Computed properties of AuCu3Hg4 (P4/mmm)

AuCu3Hg4 was derived from AuCu3Zn4 (P4/mmm) by replacing Zn by Hg.

The geometry is from r2SCAN (our DFT code, 500 eV cutoff) under symmetry constraints. Single-point runs followed with the hybrid HSE06 (VASP). Values from PBEsol (our DFT code) follow a separate relaxation.

Computing times, on virtual CPUs of a shared Intel Xeon server
Method | k-points | One run
r2SCAN (our DFT code) | 9×9×5 | 3.6 min on 1 CPU
PBEsol (our DFT code) | 9×9×5 | 2.3 min on 1 CPU
r2SCAN+SOC (our DFT code) | 9×9×5 | 4.5 min on 6 CPUs
HSE06 (VASP) | 8×8×4 | not given
One run is the wall time to compute the 8-atom cell from scratch, at fixed geometry with those k-points, plus any analysis of its bands, orbitals and charges, which differs between methods. HSE06 (VASP) takes its exact exchange from every second k-point along each axis.

A machine-learned potential finds that this structure, once disturbed, distorts and gains at least 13 meV per atom. HSE06 tends to make a metal's bands too wide and its moments too large, so a GGA is often nearer to measurement. The density of states is a broadened average over interpolated bands, and can be 20% or more from the value at the Fermi level itself.

Property | r2SCAN | HSE06 | PBEsol
Formation energy (eV/atom) | 0.181 | n/a | 0.116
Volume per atom (Å³) | 17.13 | n/a | 16.61
Bulk modulus (GPa) | n/a | n/a | 117
Density of states at E_F (states/eV per atom) | 0.27 | 0.21 | 0.27
Highest phonon at Γ (cm⁻¹) | 142 | n/a | 153

It has no band gap in r2SCAN. It has none in HSE06 either. The hybrid HSEsol in our DFT code has no result, as it relaxes the parent to another structure. The hybrid HSE06 in our DFT code has no result, as it relaxes the parent to another structure.

In r2SCAN it is unstable against its elements.

The crystal is tetragonal (P4/mmm). Its primitive cell in JSON:
{"lattice_angstrom": [[4.3275, 0.0, 0.0], [0.0, 0.0, -4.3275], [0.0, 7.3159, 0.0]], "species": ["Cu", "Cu", "Cu", "Hg", "Hg", "Hg", "Hg", "Au"], "fractional": [[0.0, 0.0, 0.0], [0.0, 0.0, 0.5], [0.5, 0.5, 0.0], [0.0, 0.5, 0.236], [0.0, 0.5, 0.764], [0.5, 0.0, 0.236], [0.5, 0.0, 0.764], [0.5, 0.5, 0.5]]}